Hexagonal NpI3 from first principles

NpI3 was modelled from NpBr3 (P63) by replacing Br by I.

Our DFT code relaxed the cell in PBEsol, with our DFT code's soft PAW datasets, plane waves to 420 eV, Gaussian smearing of 0.02 eV. That geometry also served for the hybrid HSE06+SOC (VASP).

Computing times, on virtual CPUs of a shared AMD EPYC server
Method | k-points | One run
PBEsol (our DFT code) | 3×3×5 | 70 s on 1 CPU
r2SCAN (VASP) | 3×3×5 | not given
HSE06+SOC (VASP) | 2×2×3 | not given
HSE06 (VASP) | 2×2×4 | not given
One run is the wall time to compute the 8-atom cell from scratch, at fixed geometry with those k-points, plus any analysis of its bands, orbitals and charges, which differs between methods. Semilocal runs correct the energies, forces and stresses of HSE06 (VASP) for a coarse k-mesh, and a single run's time leaves them out.

The formation energy's elemental references include the I2 molecule. In compounds of U, Np and Pu the orbital moment opposes the spin and is usually the larger, so a spin moment doesn't compare with a measured moment. Spin-orbit coupling is strong in a 5f shell, and a method leaves it out unless its name or settings say otherwise. Spin-orbit coupling splits 5f bands by about 1 eV, so the gaps, masses and densities of states of a method without it are rough. PBEsol: Without a Hubbard U, the 5f levels lie too near the Fermi level, and PBEsol's volumes for magnetic 5f compounds are typically 4 to 5% below the measured ones. HSE06+SOC: A partly filled 5f shell can settle in one of several states, which need not be the lowest, nor the same in every cell. Bulk NpI3 was computed with parallel spins. At its relaxed geometry under PBEsol, the lower of two antiparallel starts ends about 20 meV per magnetic atom lower, so the moment, gap and stability given are not the ground state's.

Hexagonal, P63/m (No. 176), with a = 8.548 Å, c = 4.530 Å
I 6h (0.3866, 0.3013, 1/4)
Np 2c (1/3, 2/3, 1/4)

Property | Method and value
Band gap (eV) | PBEsol gives 0.08, HSE06+SOC gives 2.27
Formation energy (eV/atom) | PBEsol gives −0.969
Spin moment per atom (μB) | PBEsol gives 1.00, HSE06+SOC gives 0.92
Volume per atom (Å³) | PBEsol gives 35.83

The PBEsol gap is so narrow that the bands may be crossed or inverted. r2SCAN in the program VASP disagrees on the formation energy, giving −1.565 eV/atom. The hybrid HSE06 in the program VASP disagrees on the band gap, giving 2.89 eV.

At 0 K, PBEsol in the program VASP finds no imaginary vibration at the zone centre.